Relaxed structures: CaHfGeO5

Biaxial strain was applied to CaHfGeO5 in the (001) plane. Positive strain is tensile. Indices refer to the conventional cell of the ordered crystal (C2/c). The atoms and the rest of the lattice relaxed, so that the only stress is the imposed one.

CaHfGeO5 (C2/c), +1% biaxial strain in the (001) plane, relaxed in r2SCAN:
{"group": "C2/c", "cell": {"a": 6.897, "b": 9.195, "c": 7.424, "beta": 114.09}, "sites": [["Ca", "4e", 0, 0.3282, 0.25], ["Ge", "4e", 0, 0.3214, 0.75], ["Hf", "4a", 0, 0, 0], ["O", "4e", 0, 0.0841, 0.25], ["O", "8f", 0.1084, 0.2107, 0.6205], ["O", "8f", 0.1812, 0.4431, 0.9161]]}

CaHfGeO5 (C2/c), +1% biaxial strain in the (001) plane, relaxed in PBEsol:
{"group": "C2/c", "cell": {"a": 6.882, "b": 9.175, "c": 7.418, "beta": 114.13}, "sites": [["Ca", "4e", 0, 0.3278, 0.25], ["Ge", "4e", 0, 0.3216, 0.75], ["Hf", "4a", 0, 0, 0], ["O", "4e", 0, 0.0848, 0.25], ["O", "8f", 0.1096, 0.2105, 0.6199], ["O", "8f", 0.1812, 0.4445, 0.9175]]}

CaHfGeO5 (C2/c), +2% biaxial strain in the (001) plane, relaxed in r2SCAN:
{"group": "C2/c", "cell": {"a": 6.966, "b": 9.286, "c": 7.409, "beta": 114.76}, "sites": [["Ca", "4e", 0, 0.3268, 0.75], ["Ge", "4e", 0, 0.3217, 0.25], ["Hf", "4a", 0, 0, 0], ["O", "4e", 0, 0.0842, 0.75], ["O", "8f", 0.1055, 0.2111, 0.1196], ["O", "8f", 0.1828, 0.4435, 0.4142]]}

CaHfGeO5 (C2/c), +2% biaxial strain in the (001) plane, relaxed in PBEsol:
{"group": "C2/c", "cell": {"a": 6.95, "b": 9.266, "c": 7.402, "beta": 114.8}, "sites": [["Ca", "4e", 0, 0.3263, 0.25], ["Ge", "4e", 0, 0.3218, 0.75], ["Hf", "4a", 0, 0, 0], ["O", "4e", 0, 0.085, 0.25], ["O", "8f", 0.1067, 0.2108, 0.619], ["O", "8f", 0.1828, 0.4449, 0.9156]]}

CaHfGeO5 (C2/c), +3% biaxial strain in the (001) plane, relaxed in r2SCAN:
{"group": "C2/c", "cell": {"a": 7.034, "b": 9.377, "c": 7.395, "beta": 115.43}, "sites": [["Ca", "4e", 0, 0.3252, 0.75], ["Ge", "4e", 0, 0.322, 0.25], ["Hf", "4a", 0, 0, 0], ["O", "4e", 0, 0.0843, 0.75], ["O", "8f", 0.1024, 0.2116, 0.1185], ["O", "8f", 0.1844, 0.444, 0.4122]]}

CaHfGeO5 (C2/c), +3% biaxial strain in the (001) plane, relaxed in PBEsol:
{"group": "C2/c", "cell": {"a": 7.019, "b": 9.356, "c": 7.388, "beta": 115.46}, "sites": [["Ca", "4e", 0, 0.3247, 0.25], ["Ge", "4e", 0, 0.3222, 0.75], ["Hf", "4a", 0, 0, 0], ["O", "4e", 0, 0.085, 0.25], ["O", "8f", 0.1034, 0.2113, 0.6176], ["O", "8f", 0.1845, 0.4454, 0.9134]]}

CaHfGeO5 (C2/c), +3% biaxial strain in the (001) plane, other dimensions held, relaxed in r2SCAN:
{"group": "C2/c", "cell": {"a": 7.034, "b": 9.377, "c": 7.476, "beta": 114.03}, "sites": [["Ca", "4e", 0, 0.3243, 0.75], ["Ge", "4e", 0, 0.3238, 0.25], ["Hf", "4a", 0, 0, 0], ["O", "4e", 0, 0.0818, 0.75], ["O", "8f", 0.0984, 0.2124, 0.1151], ["O", "8f", 0.1837, 0.4453, 0.4072]]}

CaHfGeO5 (C2/c), +3% biaxial strain in the (001) plane, other dimensions held, relaxed in PBEsol:
{"group": "C2/c", "cell": {"a": 7.018, "b": 9.356, "c": 7.47, "beta": 114.06}, "sites": [["Ca", "4e", 0, 0.3236, 0.25], ["Ge", "4e", 0, 0.3241, 0.75], ["Hf", "4a", 0, 0, 0], ["O", "4e", 0, 0.0824, 0.25], ["O", "8f", 0.099, 0.2122, 0.6141], ["O", "8f", 0.1838, 0.447, 0.9082]]}
